Relaxed structures: Ga4P3As

The amount of Sn in Ga4P3As was varied, by putting it in place of one Ga atom (next to 4 P) in cells of 32, 16 and 8 atoms. In each cell the atoms and the lattice relaxed.

Ga4P3As (Pmm2), relaxed in revPBE (GPAW):
{"group": "Pmm2", "cell": {"a": 3.983, "b": 7.967, "c": 5.63}, "sites": [["As", "1b", 0, 0.5, 0.7502], ["Ga", "1c", 0.5, 0, 0.5038], ["Ga", "1d", 0.5, 0.5, 0.4876], ["Ga", "2g", 0, 0.2434, 0.0042], ["P", "1a", 0, 0, 0.7499], ["P", "2h", 0.5, 0.2463, 0.25]]}

Sn substituting for Ga (next to 4 P) in Ga4P3As (Pmm2), 6.25% Sn, relaxed in LDA (VASP):
{"group": "Fmm2", "cell": {"a": 15.491, "b": 15.552, "c": 10.95}, "sites": [["As", "16e", 0.2495, 0.1253, 0.7509], ["Ga", "4a", 0, 0, 0.3724], ["Ga", "8b", 0.25, 0.25, 0.3815], ["Ga", "8c", 0, 0.2468, 0.3746], ["Ga", "8d", 0.2473, 0, 0.3807], ["Ga", "16e", 0.1221, 0.1271, 0.1252], ["Ga", "16e", 0.1235, 0.1256, 0.6197], ["P", "8c", 0, 0.1241, 0.2503], ["P", "8c", 0, 0.1339, 0.7422], ["P", "8d", 0.122, 0, 0.5002], ["P", "8d", 0.1307, 0, 0.0086], ["P", "16e", 0.1236, 0.2496, 0.9992], ["Sn", "4a", 0, 0, 0.8717]]}

Sn substituting for Ga (next to 4 P) in Ga4P3As (Pmm2), 6.25% Sn, relaxed in revPBE (GPAW):
{"group": "Fmm2", "cell": {"a": 16.056, "b": 16.072, "c": 11.352}, "sites": [["As", "16e", 0.2494, 0.1254, 0.7509], ["Ga", "4a", 0, 0, 0.3728], ["Ga", "8b", 0.25, 0.25, 0.3813], ["Ga", "8c", 0, 0.2471, 0.3741], ["Ga", "8d", 0.2474, 0, 0.3805], ["Ga", "16e", 0.1226, 0.1269, 0.1256], ["Ga", "16e", 0.1234, 0.1259, 0.6201], ["P", "8c", 0, 0.1241, 0.2499], ["P", "8c", 0, 0.1331, 0.7424], ["P", "8d", 0.1221, 0, 0.5001], ["P", "8d", 0.1304, 0, 0.0079], ["P", "16e", 0.1235, 0.2495, 0.9991], ["Sn", "4a", 0, 0, 0.8724]]}

Sn substituting for Ga (next to 4 P) in Ga4P3As (Pmm2), 12.5% Sn, relaxed in LDA (VASP):
16
Lattice="-3.9329 0 -5.4855 3.9329 0 -5.4855 0 -7.7991 0" pbc="T T T"
Ga -0.005 -5.864 -10.94
Ga -0.005 -1.935 -10.94
Sn 1.966 0 -8.162
As -0.003 -3.9 -6.88
P -0.154 0 -6.768
Ga 0.005 -5.864 -5.455
Ga 0.005 -1.935 -5.455
P -1.966 -5.759 -4.181
P -1.966 -2.04 -4.181
P 1.966 -5.875 -4.134
P 1.966 -1.924 -4.134
Ga -1.966 -3.9 -2.783
Ga 1.966 -3.9 -2.827
Ga 1.966 0 -2.763
As 0.003 -3.9 -1.395
P 0.154 0 -1.283

Sn substituting for Ga (next to 4 P) in Ga4P3As (Pmm2), 12.5% Sn, relaxed in revPBE (GPAW):
16
Lattice="-4.052 0 -5.7126 4.052 0 -5.7126 0 -8.0985 0" pbc="T T T"
Ga -0.014 -6.085 -11.4
Ga -0.014 -2.013 -11.4
Sn 2.026 0 -8.54
As 0.002 -4.049 -7.164
P -0.12 0 -7.051
Ga 0.014 -6.085 -5.688
Ga 0.014 -2.013 -5.688
P -2.026 -5.983 -4.353
P -2.026 -2.116 -4.353
P 2.026 -6.099 -4.282
P 2.026 -1.999 -4.282
Ga -2.026 -4.049 -2.908
Ga 2.026 -4.049 -2.934
Ga 2.026 0 -2.857
As -0.002 -4.049 -1.451
P 0.12 0 -1.338

Sn substituting for Ga (next to 4 P) in Ga4P3As (Pmm2), 25% Sn, relaxed in LDA (VASP):
8
Lattice="-3.8861 0 0 0 0 -5.6138 0 -8.027 0" pbc="T T T"
Ga 0 -5.97 -5.593
Ga 0 -2.057 -5.593
P -1.943 -5.861 -4.278
P -1.943 -2.166 -4.278
Ga -1.943 -4.013 -2.874
Sn -1.943 0 -2.853
As 0 -4.013 -1.442
P 0 0 -1.156

Sn substituting for Ga (next to 4 P) in Ga4P3As (Pmm2), 25% Sn, relaxed in revPBE (GPAW):
8
Lattice="-4.0586 0 0 0 0 -5.8118 0 -8.2998 0" pbc="T T T"
Ga 0 -6.171 -5.791
Ga 0 -2.129 -5.791
P -2.029 -6.094 -4.423
P -2.029 -2.206 -4.423
Ga -2.029 -4.15 -2.985
Sn -2.029 0 -2.911
As 0 -4.15 -1.508
P 0 0 -1.226
